Relaxed structures: Ga2O3

In Ga2O3, every O atom was replaced by S or Se. Each began in the structure of Ga2O3, and the atoms and the lattice relaxed within its symmetry.

Ga2S3 (R-3c), relaxed in PBEsol (VASP):
{"group": "R-3c", "cell": {"a": 6.126, "c": 16.574}, "sites": [["Ga", "12c", 0, 0, 0.1454], ["S", "18e", 0, 0.3005, 0.25]]}

Ga2Se3 (R-3c), relaxed in PBEsol (VASP):
{"group": "R-3c", "cell": {"a": 6.486, "c": 17.534}, "sites": [["Ga", "12c", 0, 0, 0.1454], ["Se", "18e", 0, 0.2993, 0.25]]}

Ga2Se3 (R-3c), relaxed in PBE (Quantum ESPRESSO):
{"group": "R-3c", "cell": {"a": 6.583, "c": 17.822}, "sites": [["Ga", "12c", 0, 0, 0.1448], ["Se", "18e", 0, 0.2991, 0.75]]}
